Crystal record: Ga4Al3N2As5 (R3m)

Ga4Al3N2As5 was built from Ga4Al3P2As5 (R3m; itself made from GaAs by substitution) by replacing P by N.

We optimised the atoms and lattice with plane-wave r2SCAN in VASP, keeping the symmetry. For comparison we relaxed it with PBEsol (VASP) and the machine-learned potential PET-OMAD-S.

Computing times, on virtual CPUs of a shared Intel Xeon server
Method | k-points | One run
r2SCAN (VASP) | 8×8×8 | 4.3 min on 16 CPUs
PBEsol (VASP) | 8×8×8 | 3.3 min on 8 CPUs
mTASK (VASP) | 8×8×8 | 26 min on 6 CPUs
PET-OMAD-S | n/a | under 1 s on 1 CPU
One run is the wall time to compute the 14-atom cell from scratch, at fixed geometry with those k-points, plus any analysis of its bands, orbitals and charges, which differs between methods.

A machine-learned potential finds that this structure, once disturbed, distorts and gains at least 93 meV per atom.

The crystal is trigonal (R3m). Its primitive cell in fractional coordinates:
a, b, c = 3.787, 3.787, 21.704 Å; α, β, γ = 95°, 95°, 60°
Al 0.9995 0.9995 0.9986
Al 0.5778 0.5778 0.7334
Al 0.7029 0.7029 0.1087
N 0.9709 0.9709 0.9128
N 0.674 0.674 0.0219
Ga 0.2963 0.2963 0.8888
Ga 0.8589 0.8589 0.5767
Ga 0.1404 0.1404 0.4212
Ga 0.4218 0.4218 0.2655
As 0.2586 0.2586 0.7759
As 0.54 0.54 0.62
As 0.8214 0.8214 0.4642
As 0.1029 0.1029 0.3088
As 0.3845 0.3845 0.1536

At 0 K, PET-OMAD-S finds it unstable, with imaginary vibration in a supercell of 56 atoms (down to 105i cm⁻¹).

Formation energy (eV/atom): r2SCAN gives −0.419, PBEsol gives −0.290, PET-OMAD-S gives −0.295
Volume per atom (Å³): r2SCAN gives 19.15, PBEsol gives 19.13, PET-OMAD-S gives 19.05
Bulk modulus (GPa): PET-OMAD-S gives 81

It has no band gap in r2SCAN.